Computed properties of MnCoB8 (P2/m)

The starting structure is that of MnB4 (Pnnm), with 1/2 of the Mn replaced by Co in one ordered arrangement.

Method
We optimised the atoms and lattice with plane-wave PBE in VASP, keeping the symmetry. For comparison we relaxed it with the machine-learned potential SevenNet-l3i5.

Computing times, on virtual CPUs of a shared server
Method | k-points | One run
PBE (VASP) | 7×11×6 | 4.5 min on 2 CPUs
rSCAN (VASP) | 7×11×6 | 7.1 min on 6 CPUs
SevenNet-l3i5 | n/a | 1 s on 1 CPU
One run is the wall time to compute the 10-atom cell from scratch, at fixed geometry with those k-points, plus any analysis of its bands, orbitals and charges, which differs between methods.

The formation energy's elemental references include antiferromagnetic fcc Mn. Bulk MnCoB8 was computed with parallel spins. At its relaxed geometry under PBE, one antiparallel start ends about 45 meV per magnetic atom higher, and no other order was tried. The k-mesh alone can make changes of about 3% in the density of states, so its trend here is hardly resolved.

Properties
Property | PBE | SevenNet-l3i5
Formation energy (eV/atom) | −0.172 | −0.261
Spin moment per atom (μB) | 0.11 | n/a
Volume per atom (Å³) | 7.23 | 7.30
Bulk modulus (GPa) | n/a | 204

It has no band gap in PBE, and the states at the Fermi level are mainly Co d and Mn d.

Stability
At 0 K, SevenNet-l3i5 finds it unstable, with imaginary vibration in a supercell of 80 atoms (down to 112i cm⁻¹).

Structure
The crystal is monoclinic (P2/m). Its primitive cell in JSON:
{"lattice_angstrom": [[0.0, 4.6118, -0.0009], [2.9488, 0.0, 0.0], [0.0, 0.0334, -5.3176]], "species": ["B", "B", "B", "B", "B", "B", "B", "B", "Mn", "Co"], "fractional": [[0.6485, 0.5, 0.875], [0.3515, 0.5, 0.125], [0.153, 0.0, 0.6207], [0.847, 0.0, 0.3793], [0.7486, 0.5, 0.1879], [0.2514, 0.5, 0.8121], [0.2466, 0.0, 0.3085], [0.7534, 0.0, 0.6915], [0.5, 0.5, 0.5], [0.0, 0.0, 0.0]]}